Relaxed structures: Nb2CAl

One point defect at a time was put into Nb2CAl: Nb vacancy; Al vacancy. The perfect cell has 32 atoms. Its lattice was held, and the atoms relaxed.

A neutral Nb vacancy in Nb2CAl (P63/mmc), 32-atom cell, relaxed in PBEsol:
{"group": "P3m1", "cell": {"a": 6.182, "c": 13.843}, "sites": [["Al", "1a", 0, 0, 0.7503], ["Al", "1c", "2/3", "1/3", 0.2478], ["Al", "3d", 0.0046, 0.5023, 0.7509], ["Al", "3d", 0.1602, 0.3203, 0.2475], ["C", "1b", "1/3", "2/3", 0.0017], ["C", "1b", "1/3", "2/3", 0.4998], ["C", "3d", 0.3345, 0.1673, 0.4996], ["C", "3d", 0.3361, 0.1681, 0.0027], ["Nb", "1a", 0, 0, 0.4113], ["Nb", "1c", "2/3", "1/3", 0.59], ["Nb", "1c", "2/3", "1/3", 0.9073], ["Nb", "3d", 0.0005, 0.5002, 0.4106], ["Nb", "3d", 0.1645, 0.329, 0.9146], ["Nb", "3d", 0.1666, 0.3331, 0.5888], ["Nb", "3d", 0.5022, 0.0045, 0.0863]]}

A neutral Al vacancy in Nb2CAl (P63/mmc), 32-atom cell, relaxed in r2SCAN:
{"group": "P-6m2", "cell": {"a": 6.207, "c": 13.948}, "sites": [["Al", "1e", "2/3", "1/3", 0], ["Al", "3j", 0.1657, 0.3314, 0], ["Al", "3k", 0.0094, 0.5047, 0.5], ["C", "2h", "1/3", "2/3", 0.2556], ["C", "6n", 0.3348, 0.1674, 0.2515], ["Nb", "2g", 0, 0, 0.1617], ["Nb", "2i", "2/3", "1/3", 0.3414], ["Nb", "6n", 0.0003, 0.5001, 0.1624], ["Nb", "6n", 0.1643, 0.3286, 0.3406]]}
